Relaxed structures: Ag2Ga2GeO6

Hydrostatic pressure was applied to Ag2Ga2GeO6. The atoms and the lattice relaxed at each pressure.

Ag2Ga2GeO6 (C2/m), relaxed in PBEsol (our DFT code):
{"group": "C2/m", "cell": {"a": 5.091, "b": 8.832, "c": 6.329, "beta": 102.25}, "sites": [["Ag", "4g", 0, 0.1659, 0], ["Ga", "4h", 0, 0.3381, 0.5], ["Ge", "2c", 0, 0, 0.5], ["O", "4i", 0.1434, 0.5, 0.3436], ["O", "8j", 0.1142, 0.164, 0.3358]]}

Ag2Ga2GeO6 (C2/m), relaxed in OFR2 (VASP):
{"group": "C2/m", "cell": {"a": 5.087, "b": 8.827, "c": 6.328, "beta": 102.02}, "sites": [["Ag", "4g", 0, 0.166, 0], ["Ga", "4h", 0, 0.3381, 0.5], ["Ge", "2c", 0, 0, 0.5], ["O", "4i", 0.1435, 0.5, 0.3425], ["O", "8j", 0.1155, 0.164, 0.3362]]}

Ag2Ga2GeO6 (C2/m), relaxed in HISS (our DFT code):
{"group": "C2/m", "cell": {"a": 5.057, "b": 8.771, "c": 6.334, "beta": 102.04}, "sites": [["Ag", "4g", 0, 0.1658, 0], ["Ga", "4h", 0, 0.3374, 0.5], ["Ge", "2c", 0, 0, 0.5], ["O", "4i", 0.1453, 0.5, 0.348], ["O", "8j", 0.1148, 0.1629, 0.339]]}

Ag2Ga2GeO6 (C2/m), relaxed in LDA (CP2K):
{"group": "C2/m", "cell": {"a": 5.048, "b": 8.763, "c": 6.27, "beta": 101.72}, "sites": [["Ag", "4g", 0, 0.1658, 0], ["Ga", "4h", 0, 0.3381, 0.5], ["Ge", "2c", 0, 0, 0.5], ["O", "4i", 0.1472, 0.5, 0.3438], ["O", "8j", 0.1154, 0.1631, 0.3362]]}

Ag2Ga2GeO6 (C2/m), at 3 GPa, relaxed in PBEsol (our DFT code):
{"group": "C2/m", "cell": {"a": 5.051, "b": 8.762, "c": 6.241, "beta": 100.78}, "sites": [["Ag", "4g", 0, 0.166, 0], ["Ga", "4h", 0, 0.3383, 0.5], ["Ge", "2c", 0, 0, 0.5], ["O", "4i", 0.1474, 0.5, 0.3398], ["O", "8j", 0.1201, 0.1638, 0.3351]]}

Ag2Ga2GeO6 (C2/m), at 3 GPa, relaxed in r2SCAN (our DFT code):
{"group": "C2/m", "cell": {"a": 5.039, "b": 8.739, "c": 6.219, "beta": 98.59}, "sites": [["Ag", "4g", 0, 0.1661, 0], ["Ga", "4h", 0, 0.3379, 0.5], ["Ge", "2c", 0, 0, 0.5], ["O", "4i", 0.1551, 0.5, 0.3408], ["O", "8j", 0.1282, 0.1632, 0.3366]]}

Ag2Ga2GeO6 (C2/m), at 3 GPa, relaxed in OFR2 (VASP):
{"group": "C2/m", "cell": {"a": 5.048, "b": 8.756, "c": 6.218, "beta": 99.72}, "sites": [["Ag", "4g", 0, 0.1662, 0], ["Ga", "4h", 0, 0.3383, 0.5], ["Ge", "2c", 0, 0, 0.5], ["O", "4i", 0.1505, 0.5, 0.3386], ["O", "8j", 0.1243, 0.1638, 0.3351]]}

Ag2Ga2GeO6 (C2/m), at 3 GPa, relaxed in HSE06 (our DFT code):
{"group": "C2/m", "cell": {"a": 5.049, "b": 8.76, "c": 6.282, "beta": 100.73}, "sites": [["Ag", "4g", 0, 0.1658, 0], ["Ga", "4h", 0, 0.3378, 0.5], ["Ge", "2c", 0, 0, 0.5], ["O", "4i", 0.1485, 0.5, 0.3435], ["O", "8j", 0.1201, 0.163, 0.3376]]}

Ag2Ga2GeO6 (C2/m), at 3 GPa, relaxed in LDA (CP2K):
{"group": "C2/m", "cell": {"a": 5.012, "b": 8.695, "c": 6.178, "beta": 99.86}, "sites": [["Ag", "4g", 0, 0.166, 0], ["Ga", "4h", 0, 0.3383, 0.5], ["Ge", "2c", 0, 0, 0.5], ["O", "4i", 0.1528, 0.5, 0.3402], ["O", "8j", 0.1225, 0.1629, 0.3354]]}

Ag2Ga2GeO6 (C2/m), at 6 GPa, relaxed in PBEsol (our DFT code):
{"group": "C2/m", "cell": {"a": 5.017, "b": 8.694, "c": 6.083, "beta": 96.55}, "sites": [["Ag", "4g", 0, 0.1662, 0], ["Ga", "4h", 0, 0.3383, 0.5], ["Ge", "2c", 0, 0, 0.5], ["O", "4i", 0.1613, 0.5, 0.3353], ["O", "8j", 0.1357, 0.1636, 0.333]]}

Ag2Ga2GeO6 (C2/m), at 6 GPa, relaxed in r2SCAN (our DFT code):
{"group": "C2/m", "cell": {"a": 5.006, "b": 8.677, "c": 6.019, "beta": 92.38}, "sites": [["Ag", "4g", 0, 0.1661, 0], ["Ga", "4h", 0, 0.3375, 0.5], ["Ge", "2c", 0, 0, 0.5], ["O", "4i", 0.1755, 0.5, 0.3351], ["O", "8j", 0.1503, 0.1628, 0.3327]]}

Ag2Ga2GeO6 (C2/m), at 6 GPa, relaxed in OFR2 (VASP):
{"group": "C2/m", "cell": {"a": 5.015, "b": 8.69, "c": 6.04, "beta": 94.59}, "sites": [["Ag", "4g", 0, 0.1663, 0], ["Ga", "4h", 0, 0.3381, 0.5], ["Ge", "2c", 0, 0, 0.5], ["O", "4i", 0.1675, 0.5, 0.3336], ["O", "8j", 0.1429, 0.1635, 0.3321]]}

Ag2Ga2GeO6 (C2/m), at 6 GPa, relaxed in HSE06 (our DFT code):
{"group": "C2/m", "cell": {"a": 5.015, "b": 8.695, "c": 6.104, "beta": 95.73}, "sites": [["Ag", "4g", 0, 0.1661, 0], ["Ga", "4h", 0, 0.3377, 0.5], ["Ge", "2c", 0, 0, 0.5], ["O", "4i", 0.1649, 0.5, 0.3389], ["O", "8j", 0.1382, 0.1628, 0.3352]]}

Ag2Ga2GeO6 (C2/m), at 6 GPa, relaxed in LDA (CP2K):
{"group": "C2/m", "cell": {"a": 4.98, "b": 8.632, "c": 6.017, "beta": 95.33}, "sites": [["Ag", "4g", 0, 0.1661, 0], ["Ga", "4h", 0, 0.3382, 0.5], ["Ge", "2c", 0, 0, 0.5], ["O", "4i", 0.1677, 0.5, 0.3353], ["O", "8j", 0.1389, 0.1625, 0.3329]]}

Ag2Ga2GeO6 (C2/m), at 9 GPa, relaxed in PBEsol (our DFT code):
{"group": "C2/m", "cell": {"a": 4.985, "b": 8.639, "c": 5.909, "beta": 91.07}, "sites": [["Ag", "4g", 0, 0.1661, 0], ["Ga", "4h", 0, 0.3378, 0.5], ["Ge", "2c", 0, 0, 0.5], ["O", "4i", 0.1794, 0.5, 0.3296], ["O", "8j", 0.1552, 0.1631, 0.3287]]}

Ag2Ga2GeO6 (C2/m), at 9 GPa, relaxed in r2SCAN (our DFT code):
{"group": "C2/m", "cell": {"a": 4.974, "b": 8.633, "c": 5.87, "beta": 93.58}, "sites": [["Ag", "4g", 0, 0.1657, 0], ["Ga", "4h", 0, 0.3368, 0.5], ["Ge", "2c", 0, 0, 0.5], ["O", "4i", 0.1949, 0.5, 0.6713], ["O", "8j", 0.1715, 0.1624, 0.6721]]}

Ag2Ga2GeO6 (C2/m), at 9 GPa, relaxed in OFR2 (VASP):
{"group": "C2/m", "cell": {"a": 4.984, "b": 8.639, "c": 5.879, "beta": 90.85}, "sites": [["Ag", "4g", 0, 0.1661, 0], ["Ga", "4h", 0, 0.3374, 0.5], ["Ge", "2c", 0, 0, 0.5], ["O", "4i", 0.1854, 0.5, 0.6722], ["O", "8j", 0.1623, 0.163, 0.6725]]}

Ag2Ga2GeO6 (C2/m), at 9 GPa, relaxed in LDA (CP2K):
{"group": "C2/m", "cell": {"a": 4.949, "b": 8.584, "c": 5.854, "beta": 90.02}, "sites": [["Ag", "4g", 0, 0.1658, 0], ["Ga", "4h", 0, 0.3377, 0.5], ["Ge", "2c", 0, 0, 0.5], ["O", "4i", 0.1854, 0.5, 0.6704], ["O", "8j", 0.1579, 0.1621, 0.6715]]}

Ag2Ga2GeO6 (C2/m), at 12 GPa, relaxed in PBEsol (our DFT code):
{"group": "C2/m", "cell": {"a": 4.956, "b": 8.597, "c": 5.792, "beta": 93.34}, "sites": [["Ag", "4g", 0, 0.1657, 0], ["Ga", "4h", 0, 0.3372, 0.5], ["Ge", "2c", 0, 0, 0.5], ["O", "4i", 0.1937, 0.5, 0.6756], ["O", "8j", 0.1713, 0.1627, 0.6755]]}

Ag2Ga2GeO6 (C2/m), at 12 GPa, relaxed in OFR2 (VASP):
{"group": "C2/m", "cell": {"a": 4.956, "b": 8.597, "c": 5.785, "beta": 94.87}, "sites": [["Ag", "4g", 0, 0.1659, 0], ["Ga", "4h", 0, 0.3368, 0.5], ["Ge", "2c", 0, 0, 0.5], ["O", "4i", 0.1985, 0.5, 0.677], ["O", "8j", 0.1771, 0.1626, 0.6765]]}

Ag2Ga2GeO6 (C2/m), at 12 GPa, relaxed in LDA (CP2K):
{"group": "C2/m", "cell": {"a": 4.922, "b": 8.543, "c": 5.754, "beta": 94.05}, "sites": [["Ag", "4g", 0, 0.1654, 0], ["Ga", "4h", 0, 0.3371, 0.5], ["Ge", "2c", 0, 0, 0.5], ["O", "4i", 0.1986, 0.5, 0.6754], ["O", "8j", 0.1725, 0.1616, 0.6753]]}
